Relaxed structures: VW2Cr3

Films of VW2Cr3 were cut with (110) or (101) faces. Each has the bulk's composition, and bare surfaces. Indices refer to the conventional cell of the ordered crystal (P4/mmm). On the cubic axes of the simpler crystal in which V and W aren't told apart, (110) is of the type {110} and (101) is of the type {310}. The in-plane lattice was held at the bulk's, and all atoms relaxed.

VW2Cr3 (P4/mmm), relaxed in PBEsol:
{"group": "P4/mmm", "cell": {"a": 2.965, "c": 8.857}, "sites": [["Cr", "1d", 0.5, 0.5, 0.5], ["Cr", "2h", 0.5, 0.5, 0.161], ["V", "1a", 0, 0, 0], ["W", "2g", 0, 0, 0.3292]]}

The (110) surface of VW2Cr3 (P4/mmm), 8.4 Å film, relaxed in r2SCAN:
24
Lattice="8.8992 0 0 0 4.2176 0 0 0 19.2893" pbc="T T F"
W 2.938 2.109 6.511
W 5.961 2.109 6.511
Cr 1.439 0 6.586
Cr 4.45 0 6.556
Cr 7.46 0 6.586
V 0 2.109 6.609
V 0 0 8.595
W 2.938 0 8.578
W 5.962 0 8.578
Cr 1.449 2.109 8.589
Cr 4.45 2.109 8.572
Cr 7.45 2.109 8.589
Cr 1.449 0 10.7
Cr 4.45 0 10.717
Cr 7.45 0 10.7
V 0 2.109 10.694
W 2.938 2.109 10.711
W 5.962 2.109 10.711
V 0 0 12.68
Cr 1.439 2.109 12.703
Cr 4.45 2.109 12.733
Cr 7.46 2.109 12.703
W 2.938 0 12.778
W 5.961 0 12.778

The (110) surface of VW2Cr3 (P4/mmm), 8.4 Å film, relaxed in PBEsol:
24
Lattice="8.8567 0 0 0 4.1928 0 0 0 19.2893" pbc="T T F"
W 2.924 2.096 6.519
W 5.933 2.096 6.519
Cr 1.429 0 6.618
Cr 4.428 0 6.582
Cr 7.427 0 6.618
V 0 2.096 6.618
V 0 0 8.603
W 2.921 0 8.586
W 5.935 0 8.586
Cr 1.435 2.096 8.597
Cr 4.428 2.096 8.58
Cr 7.421 2.096 8.597
Cr 1.435 0 10.692
Cr 4.428 0 10.709
Cr 7.421 0 10.692
V 0 2.096 10.687
W 2.921 2.096 10.703
W 5.935 2.096 10.703
V 0 0 12.671
Cr 1.429 2.096 12.672
Cr 4.428 2.096 12.707
Cr 7.427 2.096 12.672
W 2.924 0 12.77
W 5.933 0 12.77

The (101) surface of VW2Cr3 (P4/mmm), 11.2 Å film, relaxed in r2SCAN:
24
Lattice="9.3857 0 0 0 2.9823 0 0 0 23.3407" pbc="T T F"
W 5.614 0 6.651
Cr 0.753 1.491 6.678
Cr 3.852 1.491 7.407
V 8.467 0 7.496
W 1.843 0 8.299
Cr 6.6 1.491 8.38
W 4.697 0 9.339
Cr 9.325 1.491 9.331
Cr 2.79 1.491 10.249
V 7.483 0 10.279
W 0.896 0 11.179
Cr 5.653 1.491 11.21
Cr 8.389 1.491 12.13
W 3.761 0 12.162
V 6.559 0 13.062
Cr 1.867 1.491 13.092
W 9.346 0 14.002
Cr 4.718 1.491 14.009
W 2.814 0 15.042
Cr 7.443 1.491 14.96
V 5.575 0 15.844
Cr 0.805 1.491 15.934
W 8.429 0 16.69
Cr 3.904 1.491 16.663

The (101) surface of VW2Cr3 (P4/mmm), 11.2 Å film, relaxed in PBEsol:
24
Lattice="9.3398 0 0 0 2.9648 0 0 0 23.3407" pbc="T T F"
W 5.591 0 6.673
Cr 0.745 1.482 6.711
Cr 3.834 1.482 7.424
V 8.419 0 7.507
W 1.837 0 8.323
Cr 6.574 1.482 8.409
W 4.676 0 9.35
Cr 9.275 1.482 9.338
V 7.446 0 10.287
Cr 2.774 1.482 10.256
W 0.889 0 11.184
Cr 5.631 1.482 11.219
Cr 8.343 1.482 12.122
W 3.745 0 12.157
V 6.528 0 13.054
Cr 1.86 1.482 13.085
W 9.298 0 13.991
Cr 4.699 1.482 14.002
Cr 7.4 1.482 14.931
W 2.797 0 15.017
V 5.555 0 15.834
Cr 0.8 1.482 15.917
Cr 3.889 1.482 16.63
W 8.383 0 16.667
